Relaxed structures: AlAs

Biaxial strain was applied to AlAs in the (001) plane. Positive strain is tensile. The atoms and the rest of the lattice relaxed, so that the only stress is the imposed one.

AlAs (F-43m), -2% biaxial strain in the (001) plane, relaxed in PBE (VASP):
{"group": "I-4m2", "cell": {"a": 3.972, "c": 5.839}, "sites": [["Al", "2a", 0, 0, 0], ["As", "2c", 0, 0.5, 0.25]]}

AlAs (F-43m), -3% biaxial strain in the (001) plane, other dimensions held, relaxed in PBE (VASP):
{"group": "I-4m2", "cell": {"a": 3.932, "c": 5.732}, "sites": [["Al", "2a", 0, 0, 0], ["As", "2c", 0, 0.5, 0.25]]}
